Computed properties of La4Zr3ScBi2Sb2 (C2)

La4Zr3ScBi2Sb2 was built from La2Sc2BiSb (I4mm) by replacing 75% of the Sc by Zr in an ordered pattern.

r2SCAN: meta-GGA DFT, gave the structure
HSE06: hybrid DFT, relaxed for itself
PBEsol: plane-wave DFT, relaxed for itself

Computing times, on virtual CPUs of a shared AMD EPYC server
Method | k-points | One run
r2SCAN | 5×5×5 | 2.5 min on 2 CPUs
PBEsol | 5×5×5 | 3 min on 1 CPU
HSE06 | 5×5×5 | 2.2 min on 8 CPUs
HSEsol | 5×5×5 | 2.2 min on 8 CPUs
One run is the wall time to compute the 12-atom cell from scratch, at fixed geometry with those k-points, plus any analysis of its bands, orbitals and charges, which differs between methods.

HSE06 tends to make a metal's bands too wide and its moments too large, so a GGA is often nearer to measurement. The density of states is a broadened average over interpolated bands, and can be 20% or more from the value at the Fermi level itself.

The crystal is monoclinic (C2). Its primitive cell in POSCAR format:
La4Zr3ScBi2Sb2
1.0
-4.4907 4.4784 0
-4.4911 -4.4788 0
2.2455 2.2394 8.6736
Zr Sc Sb La Bi
3 1 2 4 2
Direct
0.75 0.4185 0.337
0.25 0.9186 0.3372
0.75 0.9191 0.3381
0.25 0.4192 0.3384
0.5003 0.0481 0.0961
0.9997 0.548 0.0961
0.9993 0.9976 0.9981
0.5007 0.5005 0.9981
0.9996 0.3478 0.6993
0.5004 0.8514 0.6993
0.4999 0.297 0.5916
0.0001 0.7946 0.5916

Formation energy (eV/atom): r2SCAN gives −0.831, HSE06 gives −0.850, PBEsol gives −0.745
Volume per atom (Å³): r2SCAN gives 29.08, HSE06 gives 28.81, PBEsol gives 27.81
Density of states within 0.4 eV of E_F (states/eV per atom): r2SCAN gives 1.22, HSE06 gives 1.03, PBEsol gives 1.25

It has no band gap in r2SCAN, and the states at the Fermi level are mainly La d and Zr d. It has none in HSE06 or HSEsol either.

At 0 K, r2SCAN finds a vibration that is very soft or unstable.